Relaxed structures: Sc6MnGa5

Films of Sc6MnGa5 with (001) faces were cut to different thicknesses. Each has the bulk's composition, and bare surfaces. Indices refer to the conventional cell of the ordered crystal (Immm). On the cubic axes of the simpler crystal in which Mn and Ga aren't told apart, (001) is of the type {110}. The in-plane lattice was held at the bulk's, and all atoms relaxed.

Sc6MnGa5 (Immm), relaxed in PBEsol:
{"group": "Immm", "cell": {"a": 4.642, "b": 6.531, "c": 13.856}, "sites": [["Ga", "2c", 0, 0, 0.5], ["Ga", "4i", 0, 0, 0.1649], ["Ga", "4j", 0, 0.5, 0.1672], ["Mn", "2b", 0, 0.5, 0.5], ["Sc", "4g", 0, 0.241, 0], ["Sc", "8l", 0, 0.2561, 0.3379]]}

The (001) surface of Sc6MnGa5 (Immm), 6.9 Å film, relaxed in r2SCAN:
12
Lattice="6.5892 0 0 0 4.6826 0 0 0 17.6335" pbc="T T F"
Sc 1.69 0 6.498
Sc 4.899 0 6.498
Ga 0 2.341 6.479
Ga 3.295 2.341 6.457
Ga 0 0 8.817
Mn 3.295 0 8.817
Sc 1.727 2.341 8.817
Sc 4.862 2.341 8.817
Sc 1.69 0 11.135
Sc 4.899 0 11.135
Ga 0 2.341 11.155
Ga 3.295 2.341 11.177

The (001) surface of Sc6MnGa5 (Immm), 6.9 Å film, relaxed in PBEsol:
12
Lattice="6.5314 0 0 0 4.6419 0 0 0 17.6335" pbc="T T F"
Ga 3.266 2.321 6.443
Sc 1.685 0 6.546
Sc 4.846 0 6.546
Ga 0 2.321 6.514
Ga 0 0 8.817
Mn 3.266 0 8.817
Sc 1.73 2.321 8.817
Sc 4.801 2.321 8.817
Sc 1.685 0 11.087
Sc 4.846 0 11.087
Ga 0 2.321 11.119
Ga 3.266 2.321 11.191

The (001) surface of Sc6MnGa5 (Immm), 13.9 Å film, relaxed in r2SCAN:
24
Lattice="6.5892 0 0 0 4.6826 0 0 0 24.562" pbc="T T F"
Sc 1.692 0 6.435
Sc 4.897 0 6.435
Ga 0 2.341 6.457
Ga 3.295 2.341 6.499
Ga 0 0 8.716
Mn 3.295 0 8.704
Sc 1.707 2.341 8.826
Sc 4.882 2.341 8.826
Sc 1.671 0 11.035
Sc 4.919 0 11.035
Ga 0 2.341 11.142
Ga 3.295 2.341 11.13
Ga 0 0 13.432
Ga 3.295 0 13.42
Sc 1.624 2.341 13.527
Sc 4.965 2.341 13.527
Sc 1.588 0 15.735
Sc 5.002 0 15.735
Ga 3.295 2.341 15.846
Mn 0 2.341 15.858
Ga 0 0 18.063
Ga 3.295 0 18.105
Sc 1.602 2.341 18.127
Sc 4.987 2.341 18.127

The (001) surface of Sc6MnGa5 (Immm), 13.9 Å film, relaxed in PBEsol:
24
Lattice="6.5314 0 0 0 4.6419 0 0 0 24.562" pbc="T T F"
Sc 1.69 0 6.509
Sc 4.842 0 6.509
Ga 0 2.321 6.538
Ga 3.266 2.321 6.535
Ga 0 0 8.743
Mn 3.266 0 8.703
Sc 1.711 2.321 8.866
Sc 4.82 2.321 8.866
Sc 1.664 0 11.025
Sc 4.867 0 11.025
Ga 0 2.321 11.159
Ga 3.266 2.321 11.192
Ga 0 0 13.37
Ga 3.266 0 13.403
Sc 1.602 2.321 13.537
Sc 4.93 2.321 13.537
Sc 1.555 0 15.696
Sc 4.977 0 15.696
Ga 3.266 2.321 15.819
Mn 0 2.321 15.859
Ga 0 0 18.027
Ga 3.266 0 18.024
Sc 1.576 2.321 18.053
Sc 4.955 2.321 18.053

The (001) surface of Sc6MnGa5 (Immm), 20.8 Å film, relaxed in r2SCAN:
36
Lattice="6.5892 0 0 0 4.6826 0 0 0 31.4904" pbc="T T F"
Sc 1.692 0 6.405
Sc 4.898 0 6.405
Ga 0 2.341 6.421
Ga 3.295 2.341 6.463
Ga 0 0 8.688
Mn 3.295 0 8.683
Sc 1.707 2.341 8.789
Sc 4.882 2.341 8.789
Sc 1.664 0 11.017
Sc 4.925 0 11.017
Ga 0 2.341 11.095
Ga 3.295 2.341 11.081
Ga 3.295 0 13.398
Ga 0 0 13.469
Sc 1.611 2.341 13.471
Sc 4.978 2.341 13.471
Sc 1.605 0 15.745
Sc 4.984 0 15.745
Mn 0 2.341 15.745
Ga 3.295 2.341 15.745
Ga 0 0 18.022
Sc 1.611 2.341 18.02
Sc 4.978 2.341 18.02
Ga 3.295 0 18.093
Ga 0 2.341 20.395
Ga 3.295 2.341 20.409
Sc 1.664 0 20.473
Sc 4.925 0 20.473
Sc 1.707 2.341 22.702
Sc 4.882 2.341 22.702
Ga 0 0 22.802
Mn 3.295 0 22.808
Ga 3.295 2.341 25.028
Sc 1.692 0 25.086
Sc 4.898 0 25.086
Ga 0 2.341 25.069

The (001) surface of Sc6MnGa5 (Immm), 20.8 Å film, relaxed in PBEsol:
36
Lattice="6.5314 0 0 0 4.6419 0 0 0 31.4904" pbc="T T F"
Sc 1.69 0 6.51
Sc 4.842 0 6.51
Ga 0 2.321 6.535
Ga 3.266 2.321 6.525
Ga 0 0 8.748
Mn 3.266 0 8.719
Sc 1.712 2.321 8.858
Sc 4.82 2.321 8.858
Sc 1.656 0 11.044
Sc 4.875 0 11.044
Ga 0 2.321 11.141
Ga 3.266 2.321 11.173
Ga 3.266 0 13.415
Ga 0 0 13.455
Sc 1.587 2.321 13.51
Sc 4.944 2.321 13.51
Sc 1.577 0 15.745
Sc 4.955 0 15.745
Mn 0 2.321 15.745
Ga 3.266 2.321 15.745
Ga 0 0 18.035
Sc 1.587 2.321 17.981
Sc 4.944 2.321 17.981
Ga 3.266 0 18.076
Ga 0 2.321 20.35
Ga 3.266 2.321 20.318
Sc 1.656 0 20.446
Sc 4.875 0 20.446
Sc 1.712 2.321 22.632
Sc 4.82 2.321 22.632
Ga 0 0 22.743
Mn 3.266 0 22.772
Sc 1.69 0 24.981
Sc 4.842 0 24.981
Ga 0 2.321 24.955
Ga 3.266 2.321 24.965
